Relaxed structures: Ga2Al2SbAs3

In Ga2Al2SbAs3, one Al atom in 8 was replaced by Mg, Si or Cd. All runs used one cell of 32 atoms, in which the atoms and the lattice relaxed.

Mg substituting for Al in Ga2Al2SbAs3 (Fmm2), 1 in 8, relaxed in PBEsol (VASP):
32
Lattice="8.2347 0 0 -4.1174 -8.1664 -5.8355 4.1174 8.1457 -5.8058" pbc="T T T"
Ga 0.125 -0.046 -11.621
Ga 3.992 -0.046 -11.621
As 4.121 1.975 -10.169
As 8.231 1.975 -10.169
Al 2.059 -2.175 -8.843
Mg 6.176 -1.881 -8.838
Al 6.176 1.853 -8.782
Al 2.059 2.113 -8.783
As 2.059 -4.081 -7.257
Sb 2.059 -0.04 -7.262
Sb 6.176 4.036 -7.322
As 2.059 4.052 -7.259
Sb 6.176 -4.087 -7.206
As 6.176 0.036 -7.138
Ga 0.097 -4.112 -5.757
Ga 4.021 -4.112 -5.757
Ga 4.053 4.074 -5.8
Ga 8.299 4.074 -5.8
Ga 4.197 0.023 -5.736
Ga 8.155 0.023 -5.736
As 0.002 -2.05 -4.359
As 4.115 -2.05 -4.359
As 4.177 6.092 -4.412
As 8.175 6.092 -4.412
As 4.109 2.07 -4.337
As 8.243 2.07 -4.337
Al 6.176 -2.155 -2.971
Al 2.059 -1.929 -2.987
Al 2.059 1.992 -2.953
Al 6.176 2.155 -2.955
As 2.059 0.021 -1.49
Sb 6.176 -0.005 -1.445

Si substituting for Al in Ga2Al2SbAs3 (Fmm2), 1 in 8, relaxed in PBEsol (VASP):
32
Lattice="8.2785 0 0 -4.1393 -8.1703 -5.731 4.1393 8.1738 -5.736" pbc="T T T"
Ga 0.092 0.012 -11.401
Ga 4.048 0.012 -11.401
As 0.009 -2.041 -9.984
As 4.13 -2.041 -9.984
Si 6.209 -1.927 -8.729
Al 6.209 1.953 -8.698
Al 2.07 -2.169 -8.636
Al 2.07 2.162 -8.648
Sb 6.209 -4.031 -7.217
Sb 2.07 -0.002 -7.167
As 6.209 -0.044 -7.221
As 2.07 -4.098 -7.145
Sb 6.209 4.092 -7.139
As 10.348 4.09 -7.135
Ga 0.094 -4.056 -5.701
Ga 4.045 -4.056 -5.701
Ga 4.234 -0.027 -5.707
Ga 8.183 -0.027 -5.707
Ga 4.039 4.08 -5.671
Ga 8.379 4.08 -5.671
As -0.018 -6.103 -4.299
As 4.157 -6.103 -4.299
As -0.005 -2.041 -4.279
As 4.144 -2.041 -4.279
As 4.153 2.024 -4.303
As 8.264 2.024 -4.303
Al 2.07 1.925 -2.96
Al 6.209 -2.153 -2.908
Al 2.07 -1.926 -2.918
Al 6.209 2.141 -2.921
As 2.07 0.011 -1.399
Sb 6.209 -0.004 -1.405

Cd substituting for Al in Ga2Al2SbAs3 (Fmm2), 1 in 8, relaxed in PBEsol (VASP):
32
Lattice="8.2278 0 0 -4.1139 -8.177 -5.836 4.1139 8.1612 -5.8132" pbc="T T T"
Ga 0.121 -0.031 -11.632
Ga 3.992 -0.031 -11.632
As 4.116 1.984 -10.176
As 8.225 1.984 -10.176
Al 2.057 -2.171 -8.829
Cd 6.171 -1.917 -8.814
Al 6.171 1.858 -8.797
Al 2.057 2.122 -8.788
As 2.057 -4.087 -7.261
Sb 2.057 -0.029 -7.267
Sb 6.171 4.044 -7.335
As 2.057 4.066 -7.269
Sb -2.057 -4.121 -7.194
As 6.171 0.056 -7.142
Ga 0.104 -4.113 -5.752
Ga 4.01 -4.113 -5.752
Ga 4.049 4.081 -5.809
Ga 8.293 4.081 -5.809
Ga 4.191 0.025 -5.738
Ga 8.15 0.025 -5.738
As 0.002 -2.048 -4.363
As 4.112 -2.048 -4.363
As 4.187 6.108 -4.433
As 8.154 6.108 -4.433
As 4.107 2.079 -4.344
As 8.235 2.079 -4.344
Al 6.171 -2.155 -2.971
Al 2.057 -1.932 -2.986
Al 2.057 1.987 -2.965
Al 6.171 2.16 -2.958
As 2.057 0.022 -1.494
Sb 6.171 -0.002 -1.451
